Crystal record: In2GaN2As (Imm2)

In2GaN2As was derived from In2GaP2As (Imm2; itself made from InP by substitution) by replacing P by N.

How was it computed?
The DFT code relaxed the cell in PBEsol, with the DFT code's soft PAW datasets, plane waves to 420 eV, Gaussian smearing of 0.02 eV. A copy was also relaxed with the machine-learned potential PET-OMAD-S+D3(BJ) and r2SCAN.

Computing times, on virtual CPUs of a shared Intel Xeon (Granite Rapids) server
Method | k-points | One run
PBEsol | 6×6×6 | 51 s on 1 CPU
r2SCAN | 6×6×6 | 33 s on 1 CPU
PET-OMAD-S+D3(BJ) | n/a | under 1 s on 1 CPU
One run is the wall time to compute the 6-atom cell from scratch, at fixed geometry with those k-points, plus any analysis of its bands, orbitals and charges, which differs between methods.

Where are the atoms?
The crystal is orthorhombic, Imm2 (No. 44), with a = 3.686 Å, b = 10.722 Å, c = 5.275 Å. Its sites are N 4d (0, 0.1622, 0.761); Ga 2a (0, 0, 0.932); As 2b (1/2, 0, 0.222); In 4d (0, 0.3138, 0.037). In has 1 As at 2.60 and 3 N at 2.18 to 2.20 Å; Ga has 2 As at 2.40 and 2 N at 1.96 Å.

What does the calculation predict?
Property | PBEsol | PET-OMAD-S+D3(BJ) | r2SCAN
Formation energy (eV/atom) | −0.078 | −0.123 | −0.183
Volume per atom (Å³) | 17.38 | 17.01 | 17.50
Bulk modulus (GPa) | 108 | 111 | 112
Highest TO phonon at Γ (cm⁻¹) | 560 | 573 | 571

It has no band gap in PBEsol.

What is known of its stability?
At 0 K, PBEsol finds no imaginary vibration at the zone centre.